Relaxed structures: SnGeO2

Biaxial strain was applied to SnGeO2 in the (001) plane. Positive strain is tensile. The atoms and the rest of the lattice relaxed, so that the only stress is the imposed one.

SnGeO2 (P4/nmm), +1.5% biaxial strain in the (001) plane, relaxed in rev-vdW-DF2 (VASP):
{"group": "P4/nmm", "origin": 2, "cell": {"a": 3.784, "c": 9.144}, "sites": [["Ge", "2c", 0.25, 0.25, 0.394], ["O", "2a", 0.25, 0.75, 0], ["O", "2b", 0.25, 0.75, 0.5], ["Sn", "2c", 0.25, 0.25, 0.8704]]}

SnGeO2 (P4/nmm), +3% biaxial strain in the (001) plane, relaxed in rev-vdW-DF2 (VASP):
{"group": "P4/nmm", "origin": 2, "cell": {"a": 3.84, "c": 9.06}, "sites": [["Ge", "2c", 0.25, 0.25, 0.3954], ["O", "2a", 0.25, 0.75, 0], ["O", "2b", 0.25, 0.75, 0.5], ["Sn", "2c", 0.25, 0.25, 0.8712]]}

SnGeO2 (P4/nmm), +4.5% biaxial strain in the (001) plane, relaxed in rev-vdW-DF2 (VASP):
{"group": "P4/nmm", "origin": 2, "cell": {"a": 3.896, "c": 8.97}, "sites": [["Ge", "2c", 0.25, 0.25, 0.3968], ["O", "2a", 0.25, 0.75, 0], ["O", "2b", 0.25, 0.75, 0.5], ["Sn", "2c", 0.25, 0.25, 0.8719]]}

SnGeO2 (P4/nmm), +4.5% biaxial strain in the (001) plane, relaxed in LDA (GPAW):
{"group": "P4/nmm", "origin": 2, "cell": {"a": 3.81, "c": 8.581}, "sites": [["Ge", "2c", 0.25, 0.25, 0.3939], ["O", "2a", 0.25, 0.75, 0], ["O", "2b", 0.25, 0.75, 0.5], ["Sn", "2c", 0.25, 0.25, 0.8682]]}

SnGeO2 (P4/nmm), +4.5% biaxial strain in the (001) plane, relaxed in r2SCAN+rVV10 (VASP):
{"group": "P4/nmm", "origin": 2, "cell": {"a": 3.847, "c": 8.844}, "sites": [["Ge", "2c", 0.25, 0.25, 0.3961], ["O", "2a", 0.25, 0.75, 0], ["O", "2b", 0.25, 0.75, 0.5], ["Sn", "2c", 0.25, 0.25, 0.871]]}

SnGeO2 (P4/nmm), +4.5% biaxial strain in the (001) plane, other dimensions held, relaxed in rev-vdW-DF2 (VASP):
{"group": "P4/nmm", "origin": 2, "cell": {"a": 3.896, "c": 9.225}, "sites": [["Ge", "2c", 0.25, 0.25, 0.3992], ["O", "2a", 0.25, 0.75, 0], ["O", "2b", 0.25, 0.75, 0.5], ["Sn", "2c", 0.25, 0.25, 0.8749]]}

SnGeO2 (P4/nmm), +4.5% biaxial strain in the (001) plane, other dimensions held, relaxed in r2SCAN+rVV10 (VASP):
{"group": "P4/nmm", "origin": 2, "cell": {"a": 3.847, "c": 9.068}, "sites": [["Ge", "2c", 0.25, 0.25, 0.3981], ["O", "2a", 0.25, 0.75, 0], ["O", "2b", 0.25, 0.75, 0.5], ["Sn", "2c", 0.25, 0.25, 0.8736]]}

SnGeO2 (P4/nmm), +4.5% biaxial strain in the (001) plane, other dimensions held, relaxed in LDA (CP2K):
{"group": "P4/nmm", "origin": 2, "cell": {"a": 3.824, "c": 8.904}, "sites": [["Ge", "2c", 0.25, 0.25, 0.3969], ["O", "2a", 0.25, 0.75, 0], ["O", "2b", 0.25, 0.75, 0.5], ["Sn", "2c", 0.25, 0.25, 0.8717]]}
